Relaxed structures: MgPt3O6

In MgPt3O6, one Mg atom in 4 was replaced by Li, Be or Sc. All runs used one cell of 40 atoms, in which the atoms and the lattice relaxed.

MgPt3O6 (Cmmm), relaxed in r2SCAN+rVV10:
{"group": "Cmmm", "cell": {"a": 7.073, "b": 9.883, "c": 3.177}, "sites": [["Mg", "2a", 0, 0, 0], ["O", "4j", 0, 0.148, 0.5], ["O", "8p", 0.2135, 0.373, 0], ["Pt", "2b", 0, 0.5, 0], ["Pt", "4f", 0.25, 0.25, 0.5]]}

MgPt3O6 (Cmmm), relaxed in HSE06:
{"group": "Cmmm", "cell": {"a": 7.078, "b": 9.883, "c": 3.159}, "sites": [["Mg", "2a", 0, 0, 0], ["O", "4j", 0, 0.1504, 0.5], ["O", "8p", 0.2115, 0.3714, 0], ["Pt", "2b", 0, 0.5, 0], ["Pt", "4f", 0.25, 0.25, 0.5]]}

Li substituting for Mg in MgPt3O6 (Cmmm), 1 in 4, spin-polarized, relaxed in r2SCAN:
{"group": "Immm", "cell": {"a": 7.13, "b": 9.972, "c": 12.571}, "sites": [["Li", "2a", 0, 0, 0], ["Mg", "2c", 0, 0, 0.5], ["Mg", "4i", 0, 0, 0.2455], ["O", "8l", 0, 0.1482, 0.3752], ["O", "8l", 0, 0.1536, 0.1272], ["O", "8n", 0.2093, 0.3708, 0.5], ["O", "8n", 0.2121, 0.3741, 0], ["O", "16o", 0.2117, 0.3731, 0.2511], ["Pt", "2b", 0, 0.5, 0.5], ["Pt", "2d", 0, 0.5, 0], ["Pt", "4j", 0, 0.5, 0.2521], ["Pt", "16o", 0.2496, 0.2511, 0.1249]]}

Li substituting for Mg in MgPt3O6 (Cmmm), 1 in 4, spin-polarized, relaxed in PBEsol:
{"group": "Immm", "cell": {"a": 7.096, "b": 9.935, "c": 12.576}, "sites": [["Li", "2a", 0, 0, 0], ["Mg", "2c", 0, 0, 0.5], ["Mg", "4i", 0, 0, 0.2455], ["O", "8l", 0, 0.1487, 0.3751], ["O", "8l", 0, 0.1534, 0.1268], ["O", "8n", 0.2101, 0.3712, 0.5], ["O", "8n", 0.2127, 0.3742, 0], ["O", "16o", 0.2122, 0.3733, 0.251], ["Pt", "2b", 0, 0.5, 0.5], ["Pt", "2d", 0, 0.5, 0], ["Pt", "4j", 0, 0.5, 0.2518], ["Pt", "16o", 0.2496, 0.251, 0.1249]]}

Li substituting for Mg in MgPt3O6 (Cmmm), 1 in 4, spin-polarized, relaxed in r2SCAN+rVV10:
{"group": "Immm", "cell": {"a": 7.109, "b": 9.945, "c": 12.525}, "sites": [["Li", "2a", 0, 0, 0], ["Mg", "2c", 0, 0, 0.5], ["Mg", "4i", 0, 0, 0.2455], ["O", "8l", 0, 0.1481, 0.3751], ["O", "8l", 0, 0.1533, 0.1269], ["O", "8n", 0.2102, 0.3713, 0.5], ["O", "8n", 0.2128, 0.3745, 0], ["O", "16o", 0.2124, 0.3735, 0.251], ["Pt", "2b", 0, 0.5, 0.5], ["Pt", "2d", 0, 0.5, 0], ["Pt", "4j", 0, 0.5, 0.2521], ["Pt", "16o", 0.2495, 0.2511, 0.1249]]}

Be substituting for Mg in MgPt3O6 (Cmmm), 1 in 4, relaxed in r2SCAN:
40
Lattice="7.1 -0.0138 0 -3.5403 -4.9852 -6.3428 -3.5596 4.999 -6.3428" pbc="T T T"
Mg -0.013 0.057 -9.587
O -5.065 -1.237 -9.529
O -2.05 -1.238 -9.54
Pt -3.559 0.035 -9.527
O -5.066 1.309 -9.513
O -2.043 1.29 -9.521
O -3.553 -3.416 -7.979
Pt 1.776 -2.463 -7.919
Pt -1.791 -2.446 -7.928
O -0.005 -1.437 -7.946
O -0.013 1.494 -7.948
Pt -1.761 2.487 -7.937
Pt 1.723 2.499 -7.911
O -3.562 3.508 -7.786
Pt -0.021 -4.917 -6.337
O 1.482 -3.672 -6.337
O -1.503 -3.644 -6.337
O -2.055 -1.228 -6.337
O 2.03 -1.244 -6.337
Mg -0.008 -0.048 -6.337
Pt 3.535 0.017 -6.337
O -2.027 1.269 -6.337
O 1.993 1.261 -6.337
O 1.406 3.709 -6.337
O -1.562 3.756 -6.337
Be -3.235 4.07 -6.337
O 3.538 3.494 -4.887
Pt 1.776 -2.463 -4.754
Pt 1.723 2.499 -4.762
O 3.547 -3.43 -4.694
Pt -1.791 -2.446 -4.746
O -0.005 -1.437 -4.727
O -0.013 1.494 -4.726
Pt -1.761 2.487 -4.737
O 2.034 1.295 -3.16
O 5.057 1.276 -3.153
O 2.035 -1.251 -3.145
O 5.05 -1.252 -3.133
Pt 3.541 0.021 -3.146
Mg -0.013 0.057 -3.087

Be substituting for Mg in MgPt3O6 (Cmmm), 1 in 4, relaxed in PBEsol:
40
Lattice="7.0663 -0.011 0 -3.5255 -4.9638 -6.3394 -3.5408 4.9748 -6.3394" pbc="T T T"
Mg -0.01 0.054 -9.575
O -5.045 -1.233 -9.519
O -2.037 -1.233 -9.529
Pt -3.542 0.032 -9.52
O -5.047 1.296 -9.507
O -2.031 1.28 -9.515
O -3.537 -3.416 -7.963
Pt 1.767 -2.455 -7.915
Pt -1.784 -2.442 -7.922
O -0.006 -1.436 -7.942
O -0.012 1.489 -7.94
Pt -1.755 2.48 -7.929
Pt 1.721 2.491 -7.908
O -3.544 3.497 -7.788
Pt -0.018 -4.899 -6.333
O 1.483 -3.663 -6.333
O -1.506 -3.642 -6.333
O -2.043 -1.227 -6.333
O 2.017 -1.238 -6.333
Mg -0.01 -0.04 -6.333
Pt 3.519 0.018 -6.333
O -2.017 1.262 -6.333
O 1.987 1.258 -6.333
O -1.553 3.743 -6.333
O 1.426 3.707 -6.333
Be -3.251 4.1 -6.333
O 3.522 3.486 -4.879
Pt 1.767 -2.455 -4.752
Pt 1.721 2.491 -4.759
O 3.529 -3.427 -4.704
Pt -1.784 -2.442 -4.744
O -0.006 -1.436 -4.725
O -0.012 1.489 -4.726
Pt -1.755 2.48 -4.737
O 2.019 1.285 -3.16
O 5.036 1.269 -3.152
O 2.022 -1.244 -3.147
O 5.029 -1.244 -3.137
Pt 3.524 0.021 -3.147
Mg -0.01 0.054 -3.092

Be substituting for Mg in MgPt3O6 (Cmmm), 1 in 4, relaxed in r2SCAN+rVV10:
40
Lattice="7.0766 -0.013 0 -3.5293 -4.9683 -6.3229 -3.5474 4.9813 -6.3229" pbc="T T T"
Mg -0.012 0.051 -9.553
O -5.054 -1.231 -9.497
O -2.037 -1.232 -9.508
Pt -3.547 0.034 -9.496
O -5.055 1.299 -9.483
O -2.031 1.282 -9.489
O -3.542 -3.415 -7.946
Pt 1.771 -2.458 -7.894
Pt -1.785 -2.441 -7.902
O -0.005 -1.433 -7.922
O -0.013 1.488 -7.922
Pt -1.757 2.481 -7.91
Pt 1.72 2.492 -7.887
O -3.55 3.503 -7.765
Pt -0.02 -4.903 -6.317
O 1.485 -3.667 -6.317
O -1.506 -3.64 -6.317
O -2.044 -1.223 -6.317
O 2.019 -1.239 -6.317
Mg -0.009 -0.042 -6.317
Pt 3.524 0.017 -6.317
O -2.016 1.263 -6.317
O 1.984 1.255 -6.317
O -1.561 3.748 -6.317
O 1.413 3.703 -6.317
Be -3.238 4.094 -6.317
O 3.526 3.49 -4.869
O 3.535 -3.428 -4.688
Pt 1.771 -2.458 -4.74
Pt -1.785 -2.441 -4.732
O -0.005 -1.433 -4.712
O -0.013 1.488 -4.712
Pt -1.757 2.481 -4.724
Pt 1.72 2.492 -4.747
O 2.022 1.286 -3.151
O 2.023 -1.244 -3.137
O 5.039 -1.245 -3.126
Pt 3.529 0.021 -3.138
Mg -0.012 0.051 -3.08
O 5.045 1.269 -3.145

Be substituting for Mg in MgPt3O6 (Cmmm), 1 in 4, relaxed in HSE06:
40
Lattice="7.0835 -0.0148 0 -3.5314 -4.9756 -6.2909 -3.5521 4.9904 -6.2909" pbc="T T T"
O -5.042 -1.248 -9.454
O -2.055 -1.247 -9.464
Pt -3.55 0.035 -9.45
Mg -0.014 0.073 -9.511
O -5.043 1.322 -9.436
O -2.048 1.303 -9.441
O -3.545 -3.383 -7.92
Pt 1.772 -2.457 -7.855
Pt -1.785 -2.439 -7.863
O -0.004 -1.453 -7.881
O -0.014 1.515 -7.883
Pt -1.756 2.481 -7.872
Pt 1.719 2.493 -7.847
O -3.553 3.47 -7.725
Pt -0.023 -4.911 -6.285
O -1.482 -3.617 -6.285
O 1.459 -3.644 -6.285
O 2.035 -1.253 -6.285
O -2.06 -1.235 -6.285
Mg -0.006 -0.061 -6.285
Pt 3.527 0.016 -6.285
O -2.032 1.279 -6.285
O 1.997 1.271 -6.285
O -1.557 3.735 -6.285
O 1.389 3.683 -6.285
Be -3.221 4.023 -6.285
O 3.53 3.455 -4.845
O 3.538 -3.398 -4.65
Pt 1.772 -2.457 -4.715
Pt -1.785 -2.439 -4.707
O -0.004 -1.453 -4.689
O -0.014 1.515 -4.687
Pt -1.756 2.481 -4.698
Pt 1.719 2.493 -4.723
O 2.042 -1.263 -3.116
O 5.029 -1.262 -3.105
Pt 3.533 0.02 -3.12
Mg -0.014 0.073 -3.059
O 2.04 1.307 -3.134
O 5.035 1.288 -3.129

Sc substituting for Mg in MgPt3O6 (Cmmm), 1 in 4, spin-polarized, relaxed in r2SCAN:
{"group": "Immm", "cell": {"a": 7.05, "b": 9.904, "c": 12.981}, "sites": [["Mg", "2c", 0, 0, 0.5], ["Mg", "4i", 0, 0, 0.2532], ["O", "8l", 0, 0.1463, 0.1249], ["O", "8l", 0, 0.1472, 0.375], ["O", "8n", 0.2136, 0.3717, 0], ["O", "8n", 0.2157, 0.3733, 0.5], ["O", "16o", 0.2136, 0.372, 0.2496], ["Pt", "2b", 0, 0.5, 0.5], ["Pt", "2d", 0, 0.5, 0], ["Pt", "4j", 0, 0.5, 0.249], ["Pt", "16o", 0.2491, 0.2497, 0.3747], ["Sc", "2a", 0, 0, 0]]}

Sc substituting for Mg in MgPt3O6 (Cmmm), 1 in 4, spin-polarized, relaxed in PBEsol:
{"group": "Immm", "cell": {"a": 7.023, "b": 9.868, "c": 12.963}, "sites": [["Mg", "2c", 0, 0, 0.5], ["Mg", "4i", 0, 0, 0.253], ["O", "8l", 0, 0.1463, 0.1245], ["O", "8l", 0, 0.1474, 0.375], ["O", "8n", 0.214, 0.3719, 0], ["O", "8n", 0.2161, 0.3736, 0.5], ["O", "16o", 0.2141, 0.3722, 0.2497], ["Pt", "2b", 0, 0.5, 0.5], ["Pt", "2d", 0, 0.5, 0], ["Pt", "4j", 0, 0.5, 0.249], ["Pt", "16o", 0.2492, 0.2498, 0.3747], ["Sc", "2a", 0, 0, 0]]}

Sc substituting for Mg in MgPt3O6 (Cmmm), 1 in 4, spin-polarized, relaxed in r2SCAN+rVV10:
{"group": "Immm", "cell": {"a": 7.029, "b": 9.876, "c": 12.941}, "sites": [["Mg", "2c", 0, 0, 0.5], ["Mg", "4i", 0, 0, 0.2532], ["O", "8l", 0, 0.1462, 0.1251], ["O", "8l", 0, 0.147, 0.3751], ["O", "8n", 0.2143, 0.372, 0], ["O", "8n", 0.2163, 0.3735, 0.5], ["O", "16o", 0.2143, 0.3723, 0.2497], ["Pt", "2b", 0, 0.5, 0.5], ["Pt", "2d", 0, 0.5, 0], ["Pt", "4j", 0, 0.5, 0.249], ["Pt", "16o", 0.2491, 0.2497, 0.3746], ["Sc", "2a", 0, 0, 0]]}
